Relaxed structures: Sn2SSe3

A uniaxial stress strained Sn2SSe3 along [1-100]. Positive strain is tensile. Indices refer to the conventional cell of the ordered crystal (P-3m1). The atoms and the rest of the lattice relaxed, so that the only stress is the imposed one.

Sn2SSe3 (P-3m1), relaxed in PBE+D3(BJ) (VASP):
{"group": "P-3m1", "cell": {"a": 3.798, "c": 23.811}, "sites": [["S", "2d", "1/3", "2/3", 0.0564], ["Se", "2d", "1/3", "2/3", 0.3048], ["Se", "2d", "1/3", "2/3", 0.5601], ["Se", "2d", "1/3", "2/3", 0.8158], ["Sn", "2c", 0, 0, 0.1169], ["Sn", "2c", 0, 0, 0.3724]]}

Sn2SSe3 (P-3m1), -2% uniaxial strain along [1-100], relaxed in PBE+D3(BJ) (VASP):
{"group": "C2/m", "cell": {"a": 6.446, "b": 3.816, "c": 23.996, "beta": 90.3}, "sites": [["S", "4i", 0.1664, 0, 0.4433], ["Se", "4i", 0.1657, 0, 0.195], ["Se", "4i", 0.167, 0, 0.9398], ["Se", "4i", 0.1679, 0, 0.6843], ["Sn", "4i", 0.0006, 0.5, 0.8724], ["Sn", "4i", 0.0012, 0.5, 0.6171]]}

Sn2SSe3 (P-3m1), -1% uniaxial strain along [1-100], relaxed in PBE+D3(BJ) (VASP):
{"group": "C2/m", "cell": {"a": 6.512, "b": 3.806, "c": 23.903, "beta": 90.13}, "sites": [["S", "4i", 0.1666, 0, 0.4434], ["Se", "4i", 0.1663, 0, 0.1951], ["Se", "4i", 0.1667, 0, 0.9399], ["Se", "4i", 0.1671, 0, 0.6843], ["Sn", "4i", 0.0002, 0.5, 0.8724], ["Sn", "4i", 0.0005, 0.5, 0.617]]}

Sn2SSe3 (P-3m1), +1% uniaxial strain along [1-100], relaxed in PBE+D3(BJ) (VASP):
{"group": "C2/m", "cell": {"a": 6.643, "b": 3.79, "c": 23.708, "beta": 90.08}, "sites": [["S", "4i", 0.1668, 0.5, 0.5562], ["Se", "4i", 0.1663, 0.5, 0.3159], ["Se", "4i", 0.1667, 0.5, 0.06], ["Se", "4i", 0.1671, 0.5, 0.8047], ["Sn", "4i", 0.0002, 0, 0.8723], ["Sn", "4i", 0.0005, 0, 0.6168]]}

Sn2SSe3 (P-3m1), +2% uniaxial strain along [1-100], relaxed in PBE+D3(BJ) (VASP):
{"group": "C2/m", "cell": {"a": 6.709, "b": 3.783, "c": 23.592, "beta": 90.13}, "sites": [["S", "4i", 0.1669, 0.5, 0.5561], ["Se", "4i", 0.1659, 0.5, 0.3159], ["Se", "4i", 0.1667, 0.5, 0.0599], ["Se", "4i", 0.1676, 0.5, 0.8045], ["Sn", "4i", 0.0004, 0, 0.8723], ["Sn", "4i", 0.0011, 0, 0.6167]]}

Sn2SSe3 (P-3m1), +2% uniaxial strain along [1-100], other dimensions held, relaxed in PBE+D3(BJ) (VASP):
{"group": "C2/m", "cell": {"a": 6.709, "b": 3.798, "c": 23.813, "beta": 90.0}, "sites": [["S", "4i", 0.167, 0.5, 0.5568], ["Se", "4i", 0.1664, 0.5, 0.3164], ["Se", "4i", 0.167, 0.5, 0.0605], ["Se", "4i", 0.1677, 0.5, 0.8052], ["Sn", "4i", 0.0003, 0, 0.8723], ["Sn", "4i", 0.0009, 0, 0.6168]]}
